Relaxed structures: PdGaF6

In PdGaF6, every F atom was replaced by Cl or Br. Each began in the structure of PdGaF6, and the atoms and the lattice relaxed within its symmetry.

PdGaF6 (P-1), relaxed in PBEsol (VASP):
{"group": "P-1", "cell": {"a": 4.966, "b": 4.974, "c": 5.317, "alpha": 62.63, "beta": 89.68, "gamma": 61.13}, "sites": [["F", "2i", 0.116, 0.1355, 0.256], ["F", "2i", 0.2527, 0.1455, 0.7463], ["F", "2i", 0.4066, 0.4656, 0.2675], ["Ga", "1f", 0.5, 0, 0.5], ["Pd", "1a", 0, 0, 0]]}

PdGaCl6 (P-1), relaxed in PBEsol (VASP):
{"group": "P-1", "cell": {"a": 5.914, "b": 5.944, "c": 6.354, "alpha": 62.13, "beta": 64.42, "gamma": 62.01}, "sites": [["Cl", "2i", 0.0869, 0.4039, 0.7535], ["Cl", "2i", 0.2415, 0.9192, 0.252], ["Cl", "2i", 0.4194, 0.7387, 0.7374], ["Ga", "1h", 0.5, 0.5, 0.5], ["Pd", "1a", 0, 0, 0]]}

PdGaBr6 (P-1), unstable to distortion according to a learned potential, relaxed in PBEsol (VASP):
{"group": "P-1", "cell": {"a": 6.299, "b": 6.326, "c": 6.749, "alpha": 62.21, "beta": 64.31, "gamma": 61.94}, "sites": [["Br", "2i", 0.0828, 0.4063, 0.7536], ["Br", "2i", 0.241, 0.9217, 0.2523], ["Br", "2i", 0.4157, 0.744, 0.7411], ["Ga", "1h", 0.5, 0.5, 0.5], ["Pd", "1a", 0, 0, 0]]}
